Computed properties of SrCo2GeP (I4mm)

The starting structure is a calculated one from the Open Quantum Materials Database.

How was it computed?
We optimised the atoms and lattice with plane-wave r2SCAN in our DFT code, keeping the symmetry. For comparison we relaxed it with PBEsol (our DFT code).

Computing times, on virtual CPUs of a shared AMD EPYC server
Method | k-points | One run
r2SCAN (our DFT code) | 10×10×10 | 71 s on 1 CPU
PBEsol (our DFT code) | 10×10×10 | 36 s on 1 CPU
OFR2 (VASP) | 10×10×10 | not given
r2SCAN+rVV10 (our DFT code) | 10×10×10 | 33 s on 1 CPU
HSE06 (our DFT code) | 8×8×8 | 1.7 min on 4 CPUs
PBEsol+DMFT (w2dynamics) | 12×12×12 | not given
One run is the wall time to compute the 5-atom cell from scratch, at fixed geometry with those k-points, plus any analysis of its bands, orbitals and charges, which differs between methods. DMFT's k-points and times are for primitive cells, which can have fewer atoms, and one run covers its bands and all the iterations of its loop.

The properties listed below are for a state with no moment on Co. The formation energy's elemental references include orthorhombic P. The plasma energy is the unscreened one, from the bands' slopes on the Fermi surface, which was sampled on a fine grid of its own, and not on the k-mesh. It is not the plasmon's energy, which is shifted by transitions between bands. Among metals that have been measured, Drude fits to optical data mostly come within 10% of such values for simple and noble metals. They are up to about 40% lower for transition metals and their compounds, and lower still for strongly correlated ones. The mean over directions is a root mean square. The resistivity is only the part that phonons cause in a perfect, ordered crystal, by the Boltzmann equation with harmonic phonons and no thermal expansion. In tests, half of 74 compounds measured 1.1 to 2 times r2SCAN's value, or 1.2 to 2.1 times PBEsol's, in part from their defects. A quarter measured more, carbides often several times as much, and a few about a third less than was computed. The mean over directions is the inverse of the mean conductivity, and is near a polycrystal's value.

Where are the atoms?
Tetragonal, I4mm (No. 107), with a = 3.773 Å, c = 12.034 Å
P 2a (0, 0, 0.3552)
Co 4b (0, 1/2, 0.2657)
Ge 2a (0, 0, 0.6535)
Sr 2a (0, 0, 0.9995)

What does the calculation predict?
Formation energy (eV/atom): r2SCAN gives −0.607, PBEsol gives −0.692
Volume per atom (Å³): r2SCAN gives 17.13, PBEsol gives 16.54
Resistivity from phonons at 300 K (mean over directions), in μΩ cm: r2SCAN gives 27.2, PBEsol gives 26.7
Drude plasma energy (mean over directions), in eV: r2SCAN gives 3.43, PBEsol gives 3.61

It has no band gap in r2SCAN. It has none in HSE06 either. Dynamical mean-field theory (PBEsol+DMFT in w2dynamics; U = 7.3 eV and J = 0.88 eV on Co d; a static U of 2 eV on P p) describes the paramagnet at 600 K. Such results depend on U and J, and some true Mott insulators stay metals. The paramagnet is a Fermi liquid. It has a mass enhancement of 1.2 and no large unscreened d moment.

What is known of its stability?
At 0 K, r2SCAN finds no imaginary vibration in a supercell of 320 atoms.